Relaxed structures: WMoSe2Te2

In WMoSe2Te2, every Mo atom was replaced by V, Hf, Ta or Re. Each began in the structure of WMoSe2Te2, and the atoms and the lattice relaxed within its symmetry.

WHfSe2Te2 (P-6m2), relaxed in rev-vdW-DF2 (VASP):
{"group": "P-6m2", "cell": {"a": 3.593, "c": 13.428}, "sites": [["Hf", "1b", 0, 0, 0.5], ["Se", "2i", "2/3", "1/3", 0.3738], ["Te", "2g", 0, 0, 0.1341], ["W", "1e", "2/3", "1/3", 0]]}

WHfSe2Te2 (P-6m2), held on the lattice of WMoSe2Te2, relaxed in rev-vdW-DF2 (VASP):
{"group": "P-6m2", "cell": {"a": 3.418, "c": 13.554}, "sites": [["Hf", "1b", 0, 0, 0.5], ["Se", "2i", "2/3", "1/3", 0.3713], ["Te", "2g", 0, 0, 0.1383], ["W", "1e", "2/3", "1/3", 0]]}
